Relaxed structures: TiAs2

Films of TiAs2 with (010) faces were cut to different thicknesses. Each has the bulk's composition, and bare surfaces. The in-plane lattice was held at the bulk's, and all atoms relaxed.

TiAs2 (Pnnm), relaxed in PBEsol (Quantum ESPRESSO):
{"group": "Pnnm", "cell": {"a": 8.847, "b": 13.125, "c": 3.46}, "sites": [["As", "4g", 0.0113, 0.3996, 0], ["As", "4g", 0.1145, 0.0582, 0.5], ["As", "4g", 0.1642, 0.8395, 0], ["As", "4g", 0.2261, 0.1982, 0], ["Ti", "4g", 0.0189, 0.2529, 0.5], ["Ti", "4g", 0.1719, 0.5069, 0.5]]}

The (010) surface of TiAs2 (Pnnm), 3.3 Å film, relaxed in PBEsol (Quantum ESPRESSO):
6
Lattice="3.4593 0 0 0 8.8485 0 0 0 15.6339" pbc="T T F"
As 1.73 4.348 6.575
As 1.73 7.769 7.369
Ti 0 5.983 7.711
Ti 0 2.865 7.922
As 1.73 1.079 8.265
As 1.73 4.5 9.059

The (010) surface of TiAs2 (Pnnm), 9.8 Å film, relaxed in PBEsol (Quantum ESPRESSO):
18
Lattice="3.4593 0 0 0 8.8485 0 0 0 22.1915" pbc="T T F"
As 1.73 4.552 6.572
As 1.73 1.122 7.106
Ti 0 2.863 7.848
Ti 0 5.964 8.035
As 1.73 7.931 8.497
As 1.73 4.344 9.108
As 0 1.393 9.939
As 0 6.775 10.461
Ti 0 4.16 11.017
Ti 1.73 8.585 11.175
As 1.73 2.351 11.731
As 1.73 5.817 12.253
As 0 8.768 13.084
As 0 3.507 13.694
Ti 1.73 1.539 14.157
Ti 1.73 7.287 14.343
As 0 5.546 15.086
As 0 0.127 15.619

The (010) surface of TiAs2 (Pnnm), 16.4 Å film, relaxed in PBEsol (Quantum ESPRESSO):
30
Lattice="3.4593 0 0 0 8.8485 0 0 0 28.7491" pbc="T T F"
As 1.73 4.607 6.578
As 1.73 1.163 7.056
Ti 0 2.905 7.834
Ti 0 5.998 8.057
As 1.73 7.989 8.481
As 1.73 4.37 9.116
As 0 1.431 9.903
As 0 6.852 10.449
Ti 0 4.227 11.036
Ti 1.73 8.674 11.151
As 1.73 2.398 11.765
As 1.73 5.874 12.251
As 0 8.753 13.063
As 0 3.408 13.601
Ti 1.73 1.525 14.305
Ti 1.73 7.323 14.444
As 0 5.441 15.148
As 0 0.095 15.686
As 1.73 2.975 16.498
As 1.73 6.45 16.984
Ti 1.73 0.174 17.598
Ti 0 4.622 17.713
As 0 1.997 18.3
As 0 7.418 18.846
As 1.73 4.479 19.633
As 1.73 0.86 20.268
Ti 0 2.85 20.692
Ti 0 5.944 20.915
As 1.73 7.686 21.693
As 1.73 4.241 22.171
